Relaxed structures: Ga5AlP2Sb4

One point defect at a time was put into Ga5AlP2Sb4: Ga vacancy (site 1 of 3); Ga vacancy (site 2 of 3). The perfect cell has 24 atoms. Its lattice was held, and the atoms relaxed.

Ga5AlP2Sb4 (P1), relaxed in r2SCAN (VASP):
24
Lattice="-0.0014 5.9203 5.9057 -0.0014 -5.9203 5.9057 8.8178 -2.9602 -0.0022" pbc="T T T"
Sb 7.353 -3.452 1.475
Sb 4.466 -0.489 1.473
Ga 2.833 -2.07 2.78
Ga 0 1.142 2.952
Ga 5.983 -5.031 3.124
Ga 5.983 0.889 3.124
P 7.442 -6.416 4.424
Sb 4.351 -3.448 4.43
Sb 1.463 -0.491 4.429
P 7.442 -0.495 4.424
Sb 4.351 2.472 4.43
Ga 5.984 -1.868 5.735
Al -0.002 -2.155 5.906
Al -0.002 3.765 5.906
Ga 2.832 -4.828 6.075
Ga 2.832 1.092 6.075
P 1.374 -3.455 7.385
Sb 7.351 -3.452 7.38
Sb 4.464 -0.489 7.379
P 1.374 2.465 7.385
Ga 2.831 -2.07 8.686
Ga -0.002 1.142 8.858
Sb 1.461 -0.491 10.335
Ga 5.983 -1.868 11.64

Ga5AlP2Sb4 (P1), relaxed in PBEsol (VASP):
24
Lattice="-0.0004 5.9017 5.889 -0.0004 -5.9017 5.889 8.7838 -2.9508 -0.0006" pbc="T T T"
Sb 7.317 -3.439 1.473
Sb 4.457 -0.487 1.469
Ga 2.824 -2.065 2.765
Ga -0.001 1.137 2.944
Ga 5.959 -5.015 3.124
Ga 5.959 0.887 3.124
P 7.415 -6.398 4.408
Sb 4.327 -3.437 4.42
Sb 1.466 -0.488 4.415
P 7.415 -0.496 4.408
Sb 4.327 2.465 4.42
Ga 5.962 -1.861 5.711
Al 0 -2.147 5.889
Al 0 3.754 5.889
Ga 2.822 -4.813 6.067
Ga 2.822 1.089 6.067
P 1.368 -3.448 7.369
Sb 7.317 -3.439 7.362
Sb 4.456 -0.487 7.358
P 1.368 2.454 7.369
Ga 2.824 -2.065 8.654
Ga -0.001 1.137 8.833
Sb 1.466 -0.488 10.304
Ga 5.962 -1.861 11.6

A neutral Ga vacancy (site 1 of 3) in Ga5AlP2Sb4 (P1), 24-atom cell, relaxed in r2SCAN (VASP):
23
Lattice="-0.0014 5.9203 5.9057 -0.0014 -5.9203 5.9057 8.8178 -2.9602 -0.0022" pbc="T T T"
Sb 4.62 -0.708 1.334
Sb 7.14 -3.348 1.372
Ga 2.852 -2.054 2.762
Ga 8.735 -1.804 2.888
Ga 6.033 -5.045 3.137
Ga 5.919 0.897 3.108
P 7.436 -6.433 4.435
Sb 4.334 -3.49 4.443
Sb 1.443 -0.466 4.376
P 7.399 -0.49 4.411
Sb 4.559 2.629 4.674
Ga 5.977 -1.891 5.745
Al 0.017 -2.2 5.884
Al 8.733 0.845 5.903
Ga 2.834 1.135 6.025
Ga 2.867 -4.929 6.12
P 1.427 -3.48 7.418
Sb 7.383 -3.463 7.384
Sb 4.438 -0.492 7.395
P 1.365 2.497 7.363
Ga 2.881 -2.099 8.802
Ga 8.797 -1.744 8.86
Sb 1.428 -0.481 10.336

A neutral Ga vacancy (site 1 of 3) in Ga5AlP2Sb4 (P1), 24-atom cell, relaxed in PBEsol (VASP):
23
Lattice="-0.0004 5.9017 5.889 -0.0004 -5.9017 5.889 8.7838 -2.9508 -0.0006" pbc="T T T"
Sb 7.07 -3.3 1.346
Sb 4.675 -0.761 1.255
Ga 2.861 -2.026 2.729
Ga 8.692 -1.809 2.885
Ga 6.044 -5.02 3.139
Ga 5.865 0.89 3.095
Sb 4.311 -3.487 4.428
Sb 1.451 -0.464 4.359
P 7.361 -0.487 4.391
P 7.353 -6.468 4.475
Sb 4.583 2.67 4.692
Ga 5.953 -1.884 5.731
Al 0.021 -2.207 5.86
Al 8.68 0.853 5.898
Ga 2.821 1.152 6.003
Ga 2.86 -4.932 6.118
P 1.43 -3.48 7.405
Sb 7.359 -3.459 7.368
Sb 4.43 -0.472 7.38
P 1.354 2.496 7.351
Ga 2.873 -2.101 8.781
Ga 8.75 -1.721 8.85
Sb 1.423 -0.482 10.302

A neutral Ga vacancy (site 2 of 3) in Ga5AlP2Sb4 (P1), 24-atom cell, relaxed in r2SCAN (VASP):
23
Lattice="-0.0014 5.9203 5.9057 -0.0014 -5.9203 5.9057 8.8178 -2.9602 -0.0022" pbc="T T T"
Sb 4.466 -0.461 1.512
Sb 7.672 -3.384 1.78
Ga 2.772 -2.086 2.74
Ga 6.022 -5.02 3.089
Ga 6.027 0.853 3.208
Sb 1.164 -0.448 4.106
P 7.427 -6.46 4.432
Sb 4.374 -3.41 4.4
P 7.425 -0.504 4.512
Sb 4.409 2.516 4.473
Ga 5.988 -1.842 5.777
Ga 6.115 -7.798 5.917
Al 0.035 -2.175 5.863
Ga 2.689 1.077 5.887
Ga 2.85 -4.795 6.032
Al 8.769 0.785 5.95
P 1.435 -3.434 7.311
Sb 4.38 -0.439 7.326
Sb 7.338 -3.5 7.38
P 1.356 2.406 7.352
Ga 2.807 -2.076 8.674
Ga 8.809 -1.872 8.856
Sb 1.453 -0.516 10.369

A neutral Ga vacancy (site 2 of 3) in Ga5AlP2Sb4 (P1), 24-atom cell, relaxed in PBEsol (VASP):
23
Lattice="-0.0004 5.9017 5.889 -0.0004 -5.9017 5.889 8.7838 -2.9508 -0.0006" pbc="T T T"
Sb 4.454 -0.463 1.509
Sb 7.656 -3.327 1.794
Ga 2.749 -2.07 2.738
Ga 6.001 -4.989 3.079
Ga 6.024 0.829 3.209
Sb 1.142 -0.394 4.067
P 7.409 -6.427 4.411
Sb 4.34 -3.398 4.397
P 7.448 -0.562 4.454
Sb 4.408 2.501 4.464
Ga 5.972 -1.83 5.749
Al 0.067 -2.161 5.84
Ga 6.109 -7.765 5.893
Al 8.705 0.788 5.937
Ga 2.67 1.077 5.875
Ga 2.825 -4.778 6.037
P 1.382 -3.474 7.343
Sb 4.365 -0.437 7.304
P 1.342 2.406 7.334
Sb 7.306 -3.496 7.354
Ga 2.795 -2.09 8.647
Ga 8.776 -1.869 8.828
Sb 1.453 -0.52 10.343
